Relaxed structures: CuPS3

In CuPS3, every S atom was replaced by O or Te. Each began in the structure of CuPS3, and the atoms and the lattice relaxed within its symmetry.

CuPS3 (P42/mnm), relaxed in PBEsol (VASP):
{"group": "P4_2/mnm", "cell": {"a": 5.251, "c": 14.796}, "sites": [["Cu", "4d", 0, 0.5, 0.25], ["P", "4e", 0, 0, 0.0957], ["S", "4f", 0.2126, 0.2126, 0], ["S", "8j", 0.2377, 0.7623, 0.1631]]}
